Relaxed structures: WS2

In WS2, one W atom in 8 was replaced by V, Nb or Ta. All runs used one cell of 24 atoms, in which the atoms and the lattice relaxed.

V substituting for W in WS2 (P63/mmc), 1 in 8, relaxed in r2SCAN+D3(BJ) (VASP):
{"group": "P-6m2", "cell": {"a": 6.351, "c": 12.201}, "sites": [["S", "2g", 0, 0, 0.1275], ["S", "2h", "1/3", "2/3", 0.3734], ["S", "6n", 0.3272, 0.1636, 0.3758], ["S", "6n", 0.5001, 0.0001, 0.1276], ["V", "1b", 0, 0, 0.5], ["W", "1c", "1/3", "2/3", 0], ["W", "3j", 0.3333, 0.1667, 0], ["W", "3k", 0.5003, 0.0006, 0.5]]}

V substituting for W in WS2 (P63/mmc), 1 in 8, relaxed in PBE+D3(BJ) (VASP):
{"group": "P-6m2", "cell": {"a": 6.317, "c": 11.955}, "sites": [["S", "2g", 0, 0, 0.1314], ["S", "2h", "1/3", "2/3", 0.3696], ["S", "6n", 0.3267, 0.1633, 0.3722], ["S", "6n", 0.5001, 0.0002, 0.1315], ["V", "1b", 0, 0, 0.5], ["W", "1c", "1/3", "2/3", 0], ["W", "3j", 0.3333, 0.1667, 0], ["W", "3k", 0.5003, 0.0005, 0.5]]}

Nb substituting for W in WS2 (P63/mmc), 1 in 8, relaxed in r2SCAN+D3(BJ) (VASP):
{"group": "P-6m2", "cell": {"a": 6.391, "c": 12.228}, "sites": [["Nb", "1b", 0, 0, 0.5], ["S", "2g", 0, 0, 0.1268], ["S", "2h", "1/3", "2/3", 0.3746], ["S", "6n", 0.3384, 0.1692, 0.3726], ["S", "6n", 0.5, 0, 0.1268], ["W", "1c", "1/3", "2/3", 0], ["W", "3j", 0.3334, 0.1667, 0], ["W", "3k", 0.5008, 0.0016, 0.5]]}

Ta substituting for W in WS2 (P63/mmc), 1 in 8, relaxed in r2SCAN+D3(BJ) (VASP):
{"group": "P-6m2", "cell": {"a": 6.39, "c": 12.238}, "sites": [["S", "2g", 0, 0, 0.1266], ["S", "2h", "1/3", "2/3", 0.3744], ["S", "6n", 0.3376, 0.1688, 0.3728], ["S", "6n", 0.5, 0.0001, 0.1267], ["Ta", "1b", 0, 0, 0.5], ["W", "1c", "1/3", "2/3", 0], ["W", "3j", 0.3334, 0.1667, 0], ["W", "3k", 0.5004, 0.0008, 0.5]]}

Ta substituting for W in WS2 (P63/mmc), 1 in 8, relaxed in PBE+D3(BJ) (VASP):
{"group": "P-6m2", "cell": {"a": 6.357, "c": 11.99}, "sites": [["S", "2g", 0, 0, 0.1304], ["S", "2h", "1/3", "2/3", 0.3707], ["S", "6n", 0.3376, 0.1688, 0.369], ["S", "6n", 0.5, 0.0001, 0.1305], ["Ta", "1b", 0, 0, 0.5], ["W", "1c", "1/3", "2/3", 0], ["W", "3j", 0.3334, 0.1667, 0], ["W", "3k", 0.5005, 0.0009, 0.5]]}
